Relaxed structures: LiSrP

Biaxial strain was applied to LiSrP in the (11-20) plane. Positive strain is tensile. The atoms and the rest of the lattice relaxed, so that the only stress is the imposed one.

LiSrP (P-6m2), relaxed in HSE06 (our DFT code):
{"group": "P-6m2", "cell": {"a": 4.272, "c": 4.24}, "sites": [["Li", "1a", 0, 0, 0], ["P", "1e", "2/3", "1/3", 0], ["Sr", "1d", "1/3", "2/3", 0.5]]}

LiSrP (P-6m2), relaxed in LDA (VASP):
{"group": "P-6m2", "cell": {"a": 4.199, "c": 4.146}, "sites": [["Li", "1a", 0, 0, 0], ["P", "1e", "2/3", "1/3", 0], ["Sr", "1d", "1/3", "2/3", 0.5]]}

LiSrP (P-6m2), relaxed in SG4 (VASP):
{"group": "P-6m2", "cell": {"a": 4.247, "c": 4.192}, "sites": [["Li", "1a", 0, 0, 0], ["P", "1e", "2/3", "1/3", 0], ["Sr", "1d", "1/3", "2/3", 0.5]]}

LiSrP (P-6m2), relaxed in sX-LDA (VASP):
{"group": "P-6m2", "cell": {"a": 4.207, "c": 4.184}, "sites": [["Li", "1a", 0, 0, 0], ["P", "1e", "2/3", "1/3", 0], ["Sr", "1d", "1/3", "2/3", 0.5]]}

LiSrP (P-6m2), relaxed in AM05 (SIESTA):
{"group": "P-6m2", "cell": {"a": 4.282, "c": 4.205}, "sites": [["Li", "1a", 0, 0, 0], ["P", "1e", "2/3", "1/3", 0], ["Sr", "1d", "1/3", "2/3", 0.5]]}

LiSrP (P-6m2), -2.4% biaxial strain in the (11-20) plane, relaxed in HSE06 (our DFT code):
{"group": "Amm2", "cell": {"a": 4.138, "b": 4.309, "c": 7.222}, "sites": [["Li", "2a", 0, 0, 0], ["P", "2a", 0, 0, 0.6655], ["Sr", "2b", 0.5, 0, 0.3345]]}

LiSrP (P-6m2), -2.4% biaxial strain in the (11-20) plane, relaxed in PBEsol (ABINIT):
{"group": "Amm2", "cell": {"a": 4.09, "b": 4.284, "c": 7.176}, "sites": [["Li", "2a", 0, 0, 0.0002], ["P", "2a", 0, 0, 0.6654], ["Sr", "2b", 0.5, 0, 0.3343]]}

LiSrP (P-6m2), -2.4% biaxial strain in the (11-20) plane, relaxed in r2SCAN (our DFT code):
{"group": "Amm2", "cell": {"a": 4.148, "b": 4.32, "c": 7.241}, "sites": [["Li", "2a", 0, 0, 0], ["P", "2a", 0, 0, 0.6655], ["Sr", "2b", 0.5, 0, 0.3345]]}

LiSrP (P-6m2), -2.4% biaxial strain in the (11-20) plane, relaxed in LDA (VASP):
{"group": "Amm2", "cell": {"a": 4.046, "b": 4.241, "c": 7.099}, "sites": [["Li", "2a", 0, 0, 0.0004], ["P", "2a", 0, 0, 0.6656], ["Sr", "2b", 0.5, 0, 0.334]]}

LiSrP (P-6m2), -2.4% biaxial strain in the (11-20) plane, relaxed in SG4 (VASP):
{"group": "Amm2", "cell": {"a": 4.091, "b": 4.287, "c": 7.18}, "sites": [["Li", "2a", 0, 0, 0.0003], ["P", "2a", 0, 0, 0.6655], ["Sr", "2b", 0.5, 0, 0.3342]]}

LiSrP (P-6m2), -2.4% biaxial strain in the (11-20) plane, relaxed in AM05 (SIESTA):
{"group": "Amm2", "cell": {"a": 4.104, "b": 4.321, "c": 7.238}, "sites": [["Li", "2a", 0, 0, 0.0002], ["P", "2a", 0, 0, 0.6654], ["Sr", "2b", 0.5, 0, 0.3344]]}

LiSrP (P-6m2), -1.2% biaxial strain in the (11-20) plane, relaxed in HSE06 (our DFT code):
{"group": "Amm2", "cell": {"a": 4.189, "b": 4.29, "c": 7.311}, "sites": [["Li", "2a", 0, 0, 0.9999], ["P", "2a", 0, 0, 0.666], ["Sr", "2b", 0.5, 0, 0.3341]]}

LiSrP (P-6m2), -1.2% biaxial strain in the (11-20) plane, relaxed in PBEsol (ABINIT):
{"group": "Amm2", "cell": {"a": 4.14, "b": 4.264, "c": 7.265}, "sites": [["Li", "2a", 0, 0, 0], ["P", "2a", 0, 0, 0.666], ["Sr", "2b", 0.5, 0, 0.334]]}

LiSrP (P-6m2), -1.2% biaxial strain in the (11-20) plane, relaxed in r2SCAN (our DFT code):
{"group": "Amm2", "cell": {"a": 4.199, "b": 4.301, "c": 7.33}, "sites": [["Li", "2a", 0, 0, 0.9999], ["P", "2a", 0, 0, 0.666], ["Sr", "2b", 0.5, 0, 0.3341]]}

LiSrP (P-6m2), -1.2% biaxial strain in the (11-20) plane, relaxed in LDA (VASP):
{"group": "Amm2", "cell": {"a": 4.096, "b": 4.22, "c": 7.186}, "sites": [["Li", "2a", 0, 0, 0.0001], ["P", "2a", 0, 0, 0.6661], ["Sr", "2b", 0.5, 0, 0.3338]]}

LiSrP (P-6m2), -1.2% biaxial strain in the (11-20) plane, relaxed in SG4 (VASP):
{"group": "Amm2", "cell": {"a": 4.142, "b": 4.267, "c": 7.268}, "sites": [["Li", "2a", 0, 0, 0], ["P", "2a", 0, 0, 0.666], ["Sr", "2b", 0.5, 0, 0.334]]}

LiSrP (P-6m2), -1.2% biaxial strain in the (11-20) plane, relaxed in AM05 (SIESTA):
{"group": "Amm2", "cell": {"a": 4.154, "b": 4.301, "c": 7.327}, "sites": [["Li", "2a", 0, 0, 0], ["P", "2a", 0, 0, 0.6659], ["Sr", "2b", 0.5, 0, 0.3341]]}

LiSrP (P-6m2), +1.2% biaxial strain in the (11-20) plane, relaxed in HSE06 (our DFT code):
{"group": "Amm2", "cell": {"a": 4.291, "b": 4.254, "c": 7.488}, "sites": [["Li", "2a", 0, 0, 0.9997], ["P", "2a", 0, 0, 0.3324], ["Sr", "2b", 0.5, 0, 0.6678]]}

LiSrP (P-6m2), +1.2% biaxial strain in the (11-20) plane, relaxed in PBEsol (ABINIT):
{"group": "Amm2", "cell": {"a": 4.241, "b": 4.226, "c": 7.441}, "sites": [["Li", "2a", 0, 0, 0.9998], ["P", "2a", 0, 0, 0.3324], ["Sr", "2b", 0.5, 0, 0.6677]]}

LiSrP (P-6m2), +1.2% biaxial strain in the (11-20) plane, relaxed in r2SCAN (our DFT code):
{"group": "Amm2", "cell": {"a": 4.301, "b": 4.266, "c": 7.508}, "sites": [["Li", "2a", 0, 0, 0.9997], ["P", "2a", 0, 0, 0.3325], ["Sr", "2b", 0.5, 0, 0.6678]]}

LiSrP (P-6m2), +1.2% biaxial strain in the (11-20) plane, relaxed in LDA (VASP):
{"group": "Amm2", "cell": {"a": 4.195, "b": 4.18, "c": 7.361}, "sites": [["Li", "2a", 0, 0, 0.9999], ["P", "2a", 0, 0, 0.3325], ["Sr", "2b", 0.5, 0, 0.6675]]}

LiSrP (P-6m2), +1.2% biaxial strain in the (11-20) plane, relaxed in SG4 (VASP):
{"group": "Amm2", "cell": {"a": 4.242, "b": 4.229, "c": 7.445}, "sites": [["Li", "2a", 0, 0, 0.9999], ["P", "2a", 0, 0, 0.3325], ["Sr", "2b", 0.5, 0, 0.6677]]}

LiSrP (P-6m2), +1.2% biaxial strain in the (11-20) plane, relaxed in AM05 (SIESTA):
{"group": "Amm2", "cell": {"a": 4.255, "b": 4.263, "c": 7.505}, "sites": [["Li", "2a", 0, 0, 0.9999], ["P", "2a", 0, 0, 0.3324], ["Sr", "2b", 0.5, 0, 0.6678]]}

LiSrP (P-6m2), +2.4% biaxial strain in the (11-20) plane, relaxed in HSE06 (our DFT code):
{"group": "Amm2", "cell": {"a": 4.342, "b": 4.237, "c": 7.577}, "sites": [["Li", "2a", 0, 0, 0.9993], ["P", "2a", 0, 0, 0.3313], ["Sr", "2b", 0.5, 0, 0.6695]]}

LiSrP (P-6m2), +2.4% biaxial strain in the (11-20) plane, relaxed in PBEsol (ABINIT):
{"group": "Amm2", "cell": {"a": 4.291, "b": 4.208, "c": 7.529}, "sites": [["Li", "2a", 0, 0, 0.9995], ["P", "2a", 0, 0, 0.3312], ["Sr", "2b", 0.5, 0, 0.6693]]}

LiSrP (P-6m2), +2.4% biaxial strain in the (11-20) plane, relaxed in r2SCAN (our DFT code):
{"group": "Amm2", "cell": {"a": 4.352, "b": 4.248, "c": 7.597}, "sites": [["Li", "2a", 0, 0, 0.9993], ["P", "2a", 0, 0, 0.3313], ["Sr", "2b", 0.5, 0, 0.6694]]}

LiSrP (P-6m2), +2.4% biaxial strain in the (11-20) plane, relaxed in LDA (VASP):
{"group": "Amm2", "cell": {"a": 4.245, "b": 4.161, "c": 7.448}, "sites": [["Li", "2a", 0, 0, 0.9997], ["P", "2a", 0, 0, 0.3315], ["Sr", "2b", 0.5, 0, 0.6688]]}

LiSrP (P-6m2), +2.4% biaxial strain in the (11-20) plane, relaxed in SG4 (VASP):
{"group": "Amm2", "cell": {"a": 4.293, "b": 4.21, "c": 7.533}, "sites": [["Li", "2a", 0, 0, 0.9996], ["P", "2a", 0, 0, 0.3313], ["Sr", "2b", 0.5, 0, 0.6691]]}

LiSrP (P-6m2), +2.4% biaxial strain in the (11-20) plane, relaxed in sX-LDA (VASP):
{"group": "Amm2", "cell": {"a": 4.284, "b": 4.171, "c": 7.461}, "sites": [["Li", "2a", 0, 0, 0.9995], ["P", "2a", 0, 0, 0.3317], ["Sr", "2b", 0.5, 0, 0.6689]]}

LiSrP (P-6m2), +2.4% biaxial strain in the (11-20) plane, relaxed in AM05 (SIESTA):
{"group": "Amm2", "cell": {"a": 4.306, "b": 4.244, "c": 7.594}, "sites": [["Li", "2a", 0, 0, 0.9996], ["P", "2a", 0, 0, 0.3311], ["Sr", "2b", 0.5, 0, 0.6694]]}

LiSrP (P-6m2), +2.4% biaxial strain in the (11-20) plane, other dimensions held, relaxed in HSE06 (our DFT code):
{"group": "Amm2", "cell": {"a": 4.342, "b": 4.272, "c": 7.577}, "sites": [["Li", "2a", 0, 0, 0.9994], ["P", "2a", 0, 0, 0.3318], ["Sr", "2b", 0.5, 0, 0.6688]]}

LiSrP (P-6m2), +2.4% biaxial strain in the (11-20) plane, other dimensions held, relaxed in PBEsol (ABINIT):
{"group": "Amm2", "cell": {"a": 4.291, "b": 4.245, "c": 7.529}, "sites": [["Li", "2a", 0, 0, 0.9996], ["P", "2a", 0, 0, 0.3318], ["Sr", "2b", 0.5, 0, 0.6687]]}

LiSrP (P-6m2), +2.4% biaxial strain in the (11-20) plane, other dimensions held, relaxed in r2SCAN (our DFT code):
{"group": "Amm2", "cell": {"a": 4.352, "b": 4.283, "c": 7.597}, "sites": [["Li", "2a", 0, 0, 0.9994], ["P", "2a", 0, 0, 0.3318], ["Sr", "2b", 0.5, 0, 0.6688]]}

LiSrP (P-6m2), +2.4% biaxial strain in the (11-20) plane, other dimensions held, relaxed in LDA (VASP):
{"group": "Amm2", "cell": {"a": 4.245, "b": 4.199, "c": 7.448}, "sites": [["Li", "2a", 0, 0, 0.9997], ["P", "2a", 0, 0, 0.332], ["Sr", "2b", 0.5, 0, 0.6683]]}

LiSrP (P-6m2), +2.4% biaxial strain in the (11-20) plane, other dimensions held, relaxed in SG4 (VASP):
{"group": "Amm2", "cell": {"a": 4.293, "b": 4.247, "c": 7.533}, "sites": [["Li", "2a", 0, 0, 0.9997], ["P", "2a", 0, 0, 0.3319], ["Sr", "2b", 0.5, 0, 0.6685]]}

LiSrP (P-6m2), +2.4% biaxial strain in the (11-20) plane, other dimensions held, relaxed in AM05 (SIESTA):
{"group": "Amm2", "cell": {"a": 4.306, "b": 4.282, "c": 7.594}, "sites": [["Li", "2a", 0, 0, 0.9997], ["P", "2a", 0, 0, 0.3317], ["Sr", "2b", 0.5, 0, 0.6687]]}
